Relaxed structures: InAl3P4

Biaxial strain was applied to InAl3P4 in the (11-20) plane. Positive strain is tensile. The atoms and the rest of the lattice relaxed, so that the only stress is the imposed one.

InAl3P4 (P3m1), +1% biaxial strain in the (11-20) plane, relaxed in PBE (GPAW):
{"group": "Cm", "cell": {"a": 6.933, "b": 3.938, "c": 13.173, "beta": 90.0}, "sites": [["Al", "2a", 0.3336, 0, 0.4926], ["Al", "2a", 0.3337, 0, 0.0076], ["Al", "2a", 0.4996, 0.5, 0.2504], ["In", "2a", 0.0001, 0, 0.752], ["P", "2a", 0.0019, 0, 0.4335], ["P", "2a", 0.002, 0, 0.9487], ["P", "2a", 0.3311, 0, 0.6744], ["P", "2a", 0.3314, 0, 0.1908]]}

InAl3P4 (P3m1), +2% biaxial strain in the (11-20) plane, relaxed in PBE (GPAW):
{"group": "Cm", "cell": {"a": 7.001, "b": 3.915, "c": 13.303, "beta": 90.0}, "sites": [["Al", "2a", 0.3338, 0, 0.493], ["Al", "2a", 0.334, 0, 0.0079], ["Al", "2a", 0.4993, 0.5, 0.2507], ["In", "2a", 0.0003, 0, 0.7521], ["P", "2a", 0.0034, 0, 0.4332], ["P", "2a", 0.0036, 0, 0.9484], ["P", "2a", 0.3292, 0, 0.6742], ["P", "2a", 0.3298, 0, 0.1905]]}

InAl3P4 (P3m1), +3% biaxial strain in the (11-20) plane, relaxed in PBE (GPAW):
{"group": "Cm", "cell": {"a": 7.07, "b": 3.895, "c": 13.434, "beta": 90.0}, "sites": [["Al", "2a", 0.3339, 0, 0.4932], ["Al", "2a", 0.3343, 0, 0.0081], ["Al", "2a", 0.4991, 0.5, 0.2509], ["In", "2a", 0.0005, 0, 0.752], ["P", "2a", 0.0046, 0, 0.433], ["P", "2a", 0.0049, 0, 0.9482], ["P", "2a", 0.3276, 0, 0.6741], ["P", "2a", 0.3285, 0, 0.1903]]}

InAl3P4 (P3m1), +3% biaxial strain in the (11-20) plane, other dimensions held, relaxed in PBE (GPAW):
{"group": "Cm", "cell": {"a": 7.07, "b": 3.963, "c": 13.434, "beta": 90.0}, "sites": [["Al", "2a", 0.3337, 0, 0.4931], ["Al", "2a", 0.3341, 0, 0.0079], ["Al", "2a", 0.4993, 0.5, 0.2507], ["In", "2a", 0.0003, 0, 0.7515], ["P", "2a", 0.0028, 0, 0.4334], ["P", "2a", 0.0031, 0, 0.9484], ["P", "2a", 0.3297, 0, 0.6745], ["P", "2a", 0.3303, 0, 0.1906]]}
